Relaxed structures: Ga2Se2S

In Ga2Se2S, every Ga atom was replaced by Al or In. Each began in the structure of Ga2Se2S, and the atoms and the lattice relaxed within its symmetry.

Ga2Se2S (Cm), relaxed in r2SCAN+rVV10 (our DFT code):
{"group": "Cm", "cell": {"a": 19.217, "b": 3.755, "c": 6.158, "beta": 90.65}, "sites": [["Ga", "2a", 0.1252, 0, 0], ["Ga", "2a", 0.1683, 0.5, 0.5648], ["Ga", "2a", 0.33, 0, 0.0504], ["Ga", "2a", 0.3817, 0.5, 0.4919], ["S", "2a", 0.2265, 0, 0.8011], ["S", "2a", 0.4293, 0, 0.3351], ["Se", "2a", 0.0665, 0.5, 0.8375], ["Se", "2a", 0.1052, 0, 0.3763], ["Se", "2a", 0.2717, 0.5, 0.2955], ["Se", "2a", 0.3957, 0.5, 0.8744]]}

Al2Se2S (Cm), relaxed in r2SCAN+D3(BJ) (our DFT code):
{"group": "Cm", "cell": {"a": 19.183, "b": 3.715, "c": 6.084, "beta": 90.69}, "sites": [["Al", "2a", 0.125, 0, 0.9994], ["Al", "2a", 0.17, 0.5, 0.5752], ["Al", "2a", 0.3295, 0, 0.0561], ["Al", "2a", 0.3824, 0.5, 0.4841], ["S", "2a", 0.226, 0, 0.8004], ["S", "2a", 0.4281, 0, 0.3302], ["Se", "2a", 0.0668, 0.5, 0.8405], ["Se", "2a", 0.1094, 0, 0.3792], ["Se", "2a", 0.2717, 0.5, 0.2932], ["Se", "2a", 0.3911, 0.5, 0.8688]]}

Al2Se2S (Cm), relaxed in rVV10 (our DFT code):
{"group": "Cm", "cell": {"a": 19.294, "b": 3.777, "c": 6.179, "beta": 90.75}, "sites": [["Al", "2a", 0.1239, 0, 0.9995], ["Al", "2a", 0.1691, 0.5, 0.5733], ["Al", "2a", 0.33, 0, 0.0536], ["Al", "2a", 0.3838, 0.5, 0.4854], ["S", "2a", 0.2254, 0, 0.801], ["S", "2a", 0.4295, 0, 0.3315], ["Se", "2a", 0.0652, 0.5, 0.8394], ["Se", "2a", 0.1071, 0, 0.3792], ["Se", "2a", 0.2722, 0.5, 0.2934], ["Se", "2a", 0.3937, 0.5, 0.8707]]}

Al2Se2S (Cm), relaxed in r2SCAN+rVV10 (our DFT code):
{"group": "Cm", "cell": {"a": 19.23, "b": 3.721, "c": 6.096, "beta": 90.7}, "sites": [["Al", "2a", 0.1177, 0, 0.5157], ["Al", "2a", 0.1705, 0.5, 0.944], ["Al", "2a", 0.33, 0, 0.425], ["Al", "2a", 0.375, 0.5, 0.0005], ["S", "2a", 0.072, 0.5, 0.6697], ["S", "2a", 0.274, 0.5, 0.1996], ["Se", "2a", 0.1088, 0, 0.1311], ["Se", "2a", 0.2282, 0, 0.7069], ["Se", "2a", 0.3906, 0.5, 0.6208], ["Se", "2a", 0.433, 0, 0.1596]]}

Al2Se2S (Cm), relaxed in HSE06+D3(BJ) (our DFT code):
{"group": "Cm", "cell": {"a": 18.665, "b": 3.683, "c": 6.025, "beta": 90.86}, "sites": [["Al", "2a", 0.1246, 0, 0.001], ["Al", "2a", 0.1688, 0.5, 0.5763], ["Al", "2a", 0.3305, 0, 0.056], ["Al", "2a", 0.3835, 0.5, 0.4839], ["S", "2a", 0.227, 0, 0.7977], ["S", "2a", 0.4309, 0, 0.329], ["Se", "2a", 0.0642, 0.5, 0.8413], ["Se", "2a", 0.1061, 0, 0.3814], ["Se", "2a", 0.2704, 0.5, 0.2904], ["Se", "2a", 0.3939, 0.5, 0.87]]}

In2Se2S (Cm), relaxed in r2SCAN+D3(BJ) (our DFT code):
{"group": "Cm", "cell": {"a": 19.614, "b": 4.051, "c": 6.582, "beta": 91.26}, "sites": [["In", "2a", 0.1206, 0, 0.0062], ["In", "2a", 0.1677, 0.5, 0.5643], ["In", "2a", 0.3323, 0, 0.0503], ["In", "2a", 0.3862, 0.5, 0.4975], ["S", "2a", 0.227, 0, 0.7946], ["S", "2a", 0.4333, 0, 0.3312], ["Se", "2a", 0.062, 0.5, 0.831], ["Se", "2a", 0.0989, 0, 0.3834], ["Se", "2a", 0.2702, 0.5, 0.2868], ["Se", "2a", 0.4018, 0.5, 0.8817]]}

In2Se2S (Cm), relaxed in rVV10 (our DFT code):
{"group": "Cm", "cell": {"a": 19.647, "b": 4.14, "c": 6.702, "beta": 90.72}, "sites": [["In", "2a", 0.1177, 0, 0.0096], ["In", "2a", 0.1666, 0.5, 0.5648], ["In", "2a", 0.3332, 0, 0.0459], ["In", "2a", 0.3892, 0.5, 0.4944], ["S", "2a", 0.226, 0, 0.7965], ["S", "2a", 0.4369, 0, 0.3263], ["Se", "2a", 0.0583, 0.5, 0.834], ["Se", "2a", 0.0954, 0, 0.3884], ["Se", "2a", 0.2711, 0.5, 0.2874], ["Se", "2a", 0.4055, 0.5, 0.8798]]}

In2Se2S (Cm), relaxed in r2SCAN+rVV10 (our DFT code):
{"group": "Cm", "cell": {"a": 19.584, "b": 4.052, "c": 6.583, "beta": 91.32}, "sites": [["In", "2a", 0.1206, 0, 0.0062], ["In", "2a", 0.1676, 0.5, 0.5642], ["In", "2a", 0.3324, 0, 0.0504], ["In", "2a", 0.3862, 0.5, 0.4979], ["S", "2a", 0.2271, 0, 0.7941], ["S", "2a", 0.4336, 0, 0.3315], ["Se", "2a", 0.0617, 0.5, 0.8307], ["Se", "2a", 0.0985, 0, 0.3833], ["Se", "2a", 0.2701, 0.5, 0.2864], ["Se", "2a", 0.4023, 0.5, 0.8824]]}

In2Se2S (Cm), relaxed in HSE06+D3(BJ) (our DFT code):
{"group": "Cm", "cell": {"a": 19.071, "b": 4.023, "c": 6.509, "beta": 90.84}, "sites": [["In", "2a", 0.1185, 0, 0.0099], ["In", "2a", 0.1667, 0.5, 0.5664], ["In", "2a", 0.3332, 0, 0.0479], ["In", "2a", 0.3888, 0.5, 0.4944], ["S", "2a", 0.227, 0, 0.794], ["S", "2a", 0.4365, 0, 0.3257], ["Se", "2a", 0.0588, 0.5, 0.8346], ["Se", "2a", 0.096, 0, 0.3888], ["Se", "2a", 0.2701, 0.5, 0.2855], ["Se", "2a", 0.4043, 0.5, 0.8798]]}

In2Se2S (Cm), relaxed in rev-vdW-DF2 (CP2K):
{"group": "Cm", "cell": {"a": 19.68, "b": 4.103, "c": 6.671, "beta": 91.23}, "sites": [["In", "2a", 0.1208, 0, 0.0086], ["In", "2a", 0.1666, 0.5, 0.5644], ["In", "2a", 0.3334, 0, 0.0484], ["In", "2a", 0.3859, 0.5, 0.4979], ["S", "2a", 0.2272, 0, 0.7921], ["S", "2a", 0.4351, 0, 0.3313], ["Se", "2a", 0.0603, 0.5, 0.8329], ["Se", "2a", 0.0957, 0, 0.3859], ["Se", "2a", 0.2696, 0.5, 0.2827], ["Se", "2a", 0.4054, 0.5, 0.8831]]}

Al2Se2S (Cm), held on the lattice of Ga2Se2S, relaxed in r2SCAN+D3(BJ) (our DFT code):
{"group": "Cm", "cell": {"a": 19.209, "b": 3.753, "c": 6.153, "beta": 90.19}, "sites": [["Al", "2a", 0.1258, 0, 0.0037], ["Al", "2a", 0.1701, 0.5, 0.5765], ["Al", "2a", 0.3293, 0, 0.0532], ["Al", "2a", 0.3814, 0.5, 0.4815], ["S", "2a", 0.2262, 0, 0.8006], ["S", "2a", 0.4264, 0, 0.3273], ["Se", "2a", 0.0686, 0.5, 0.8466], ["Se", "2a", 0.1102, 0, 0.3823], ["Se", "2a", 0.2715, 0.5, 0.2911], ["Se", "2a", 0.3903, 0.5, 0.8641]]}

Al2Se2S (Cm), held on the lattice of Ga2Se2S, relaxed in rVV10 (our DFT code):
{"group": "Cm", "cell": {"a": 19.281, "b": 3.846, "c": 6.286, "beta": 90.02}, "sites": [["Al", "2a", 0.125, 0, 0.994], ["Al", "2a", 0.1691, 0.5, 0.4251], ["Al", "2a", 0.3299, 0, 0.9511], ["Al", "2a", 0.3827, 0.5, 0.519], ["S", "2a", 0.2259, 0, 0.1979], ["S", "2a", 0.4271, 0, 0.6732], ["Se", "2a", 0.0676, 0.5, 0.1511], ["Se", "2a", 0.108, 0, 0.6159], ["Se", "2a", 0.2718, 0.5, 0.7092], ["Se", "2a", 0.3929, 0.5, 0.1366]]}

Al2Se2S (Cm), held on the lattice of Ga2Se2S, relaxed in r2SCAN+rVV10 (our DFT code):
{"group": "Cm", "cell": {"a": 19.218, "b": 3.755, "c": 6.158, "beta": 90.31}, "sites": [["Al", "2a", 0.1256, 0, 0.0029], ["Al", "2a", 0.17, 0.5, 0.576], ["Al", "2a", 0.3294, 0, 0.0537], ["Al", "2a", 0.3816, 0.5, 0.4824], ["S", "2a", 0.2261, 0, 0.8005], ["S", "2a", 0.4267, 0, 0.3281], ["Se", "2a", 0.0683, 0.5, 0.8452], ["Se", "2a", 0.11, 0, 0.3816], ["Se", "2a", 0.2716, 0.5, 0.2914], ["Se", "2a", 0.3906, 0.5, 0.8652]]}

Al2Se2S (Cm), held on the lattice of Ga2Se2S, relaxed in HSE06+D3(BJ) (our DFT code):
{"group": "Cm", "cell": {"a": 18.722, "b": 3.729, "c": 6.097, "beta": 90.38}, "sites": [["Al", "2a", 0.1254, 0, 0.0052], ["Al", "2a", 0.1692, 0.5, 0.5775], ["Al", "2a", 0.3302, 0, 0.0531], ["Al", "2a", 0.3826, 0.5, 0.4814], ["S", "2a", 0.2271, 0, 0.7981], ["S", "2a", 0.4289, 0, 0.3263], ["Se", "2a", 0.0662, 0.5, 0.8472], ["Se", "2a", 0.1073, 0, 0.3845], ["Se", "2a", 0.2703, 0.5, 0.2884], ["Se", "2a", 0.3928, 0.5, 0.8654]]}
